Relaxed structures: SnGeBi2Te5

A uniaxial stress strained SnGeBi2Te5 along [1-100]. Positive strain is tensile. Indices refer to the conventional cell of the ordered crystal (R3m). The atoms and the rest of the lattice relaxed, so that the only stress is the imposed one.

SnGeBi2Te5 (R3m), relaxed in vdW-DF3-opt1 (Quantum ESPRESSO):
{"group": "R3m", "cell": {"a": 4.324, "c": 54.029}, "sites": [["Bi", "3a", 0, 0, 0.3105], ["Bi", "3a", 0, 0, 0.9007], ["Ge", "3a", 0, 0, 0.0899], ["Sn", "3a", 0, 0, 0.4918], ["Te", "3a", 0, 0, 0.0095], ["Te", "3a", 0, 0, 0.2004], ["Te", "3a", 0, 0, 0.3978], ["Te", "3a", 0, 0, 0.6043], ["Te", "3a", 0, 0, 0.795]]}

SnGeBi2Te5 (R3m), +0.8% uniaxial strain along [1-100], relaxed in r2SCAN+rVV10 (our DFT code):
{"group": "Cm", "cell": {"a": 7.549, "b": 4.315, "c": 18.436, "beta": 97.67}, "sites": [["Bi", "2a", 0.0987, 0, 0.298], ["Bi", "2a", 0.1885, 0.5, 0.0715], ["Ge", "2a", 0.4122, 0.5, 0.7299], ["Sn", "2a", 0.0092, 0.5, 0.5241], ["Te", "2a", 0.1031, 0.5, 0.8034], ["Te", "2a", 0.205, 0, 0.6112], ["Te", "2a", 0.2985, 0.5, 0.3962], ["Te", "2a", 0.3948, 0, 0.1883], ["Te", "2a", 0.4901, 0.5, 0.9772]]}

SnGeBi2Te5 (R3m), +0.8% uniaxial strain along [1-100], relaxed in rVV10 (our DFT code):
{"group": "Cm", "cell": {"a": 7.714, "b": 4.409, "c": 18.598, "beta": 97.93}, "sites": [["Bi", "2a", 0.0972, 0, 0.2962], ["Bi", "2a", 0.1856, 0.5, 0.0689], ["Ge", "2a", 0.4157, 0.5, 0.7339], ["Sn", "2a", 0.0103, 0.5, 0.5243], ["Te", "2a", 0.1075, 0.5, 0.8087], ["Te", "2a", 0.2071, 0, 0.6124], ["Te", "2a", 0.2977, 0.5, 0.3947], ["Te", "2a", 0.3927, 0, 0.1867], ["Te", "2a", 0.4862, 0.5, 0.9742]]}

SnGeBi2Te5 (R3m), +1.6% uniaxial strain along [1-100], relaxed in r2SCAN+rVV10 (our DFT code):
{"group": "Cm", "cell": {"a": 7.609, "b": 4.306, "c": 18.379, "beta": 97.6}, "sites": [["Bi", "2a", 0.0981, 0, 0.2981], ["Bi", "2a", 0.1865, 0.5, 0.0716], ["Ge", "2a", 0.4145, 0.5, 0.73], ["Sn", "2a", 0.0102, 0.5, 0.524], ["Te", "2a", 0.1049, 0.5, 0.8035], ["Te", "2a", 0.2061, 0, 0.611], ["Te", "2a", 0.2981, 0.5, 0.3962], ["Te", "2a", 0.3936, 0, 0.1884], ["Te", "2a", 0.4879, 0.5, 0.9773]]}

SnGeBi2Te5 (R3m), +1.6% uniaxial strain along [1-100], relaxed in rVV10 (our DFT code):
{"group": "Cm", "cell": {"a": 7.775, "b": 4.4, "c": 18.536, "beta": 97.77}, "sites": [["Bi", "2a", 0.0974, 0, 0.2962], ["Bi", "2a", 0.1853, 0.5, 0.0689], ["Ge", "2a", 0.4161, 0.5, 0.7339], ["Sn", "2a", 0.0104, 0.5, 0.5242], ["Te", "2a", 0.1073, 0.5, 0.8086], ["Te", "2a", 0.2069, 0, 0.6123], ["Te", "2a", 0.2977, 0.5, 0.3947], ["Te", "2a", 0.3927, 0, 0.1867], ["Te", "2a", 0.4862, 0.5, 0.9743]]}

SnGeBi2Te5 (R3m), +2.4% uniaxial strain along [1-100], relaxed in r2SCAN+rVV10 (our DFT code):
{"group": "Cm", "cell": {"a": 7.669, "b": 4.298, "c": 18.317, "beta": 97.54}, "sites": [["Bi", "2a", 0.0973, 0, 0.2981], ["Bi", "2a", 0.1842, 0.5, 0.0716], ["Ge", "2a", 0.4172, 0.5, 0.73], ["Sn", "2a", 0.0115, 0.5, 0.5239], ["Te", "2a", 0.1071, 0.5, 0.8035], ["Te", "2a", 0.2074, 0, 0.6109], ["Te", "2a", 0.2977, 0.5, 0.3962], ["Te", "2a", 0.3923, 0, 0.1884], ["Te", "2a", 0.4854, 0.5, 0.9774]]}

SnGeBi2Te5 (R3m), +2.4% uniaxial strain along [1-100], relaxed in rVV10 (our DFT code):
{"group": "Cm", "cell": {"a": 7.836, "b": 4.391, "c": 18.479, "beta": 97.76}, "sites": [["Bi", "2a", 0.0966, 0, 0.2963], ["Bi", "2a", 0.1828, 0.5, 0.0688], ["Ge", "2a", 0.419, 0.5, 0.734], ["Sn", "2a", 0.0118, 0.5, 0.5242], ["Te", "2a", 0.11, 0.5, 0.8086], ["Te", "2a", 0.2084, 0, 0.6122], ["Te", "2a", 0.2973, 0.5, 0.3947], ["Te", "2a", 0.391, 0, 0.1868], ["Te", "2a", 0.4832, 0.5, 0.9744]]}

SnGeBi2Te5 (R3m), +2.4% uniaxial strain along [1-100], relaxed in vdW-DF3-opt1 (Quantum ESPRESSO):
{"group": "Cm", "cell": {"a": 7.669, "b": 4.298, "c": 18.019, "beta": 97.7}, "sites": [["Bi", "2a", 0.0978, 0, 0.2978], ["Bi", "2a", 0.1838, 0.5, 0.0687], ["Ge", "2a", 0.416, 0.5, 0.7302], ["Sn", "2a", 0.0113, 0.5, 0.5244], ["Te", "2a", 0.1075, 0.5, 0.8063], ["Te", "2a", 0.2085, 0, 0.6146], ["Te", "2a", 0.2991, 0.5, 0.3987], ["Te", "2a", 0.3922, 0, 0.1872], ["Te", "2a", 0.4839, 0.5, 0.972]]}

SnGeBi2Te5 (R3m), +2.4% uniaxial strain along [1-100], other dimensions held, relaxed in r2SCAN+rVV10 (our DFT code):
{"group": "Cm", "cell": {"a": 7.669, "b": 4.324, "c": 18.497, "beta": 97.94}, "sites": [["Bi", "2a", 0.0972, 0, 0.2978], ["Bi", "2a", 0.1831, 0.5, 0.0729], ["Ge", "2a", 0.4178, 0.5, 0.73], ["Sn", "2a", 0.0118, 0.5, 0.5237], ["Te", "2a", 0.1091, 0.5, 0.8026], ["Te", "2a", 0.2087, 0, 0.6098], ["Te", "2a", 0.2981, 0.5, 0.3948], ["Te", "2a", 0.3911, 0, 0.1888], ["Te", "2a", 0.4831, 0.5, 0.9797]]}

SnGeBi2Te5 (R3m), +2.4% uniaxial strain along [1-100], other dimensions held, relaxed in rVV10 (our DFT code):
{"group": "Cm", "cell": {"a": 7.837, "b": 4.418, "c": 18.654, "beta": 98.05}, "sites": [["Bi", "2a", 0.3174, 0, 0.9301], ["Bi", "2a", 0.4031, 0.5, 0.7041], ["Ge", "2a", 0.0814, 0, 0.2658], ["Sn", "2a", 0.4884, 0, 0.476], ["Te", "2a", 0.0179, 0, 0.0237], ["Te", "2a", 0.1093, 0.5, 0.813], ["Te", "2a", 0.202, 0, 0.6066], ["Te", "2a", 0.291, 0.5, 0.3889], ["Te", "2a", 0.3894, 0, 0.1919]]}
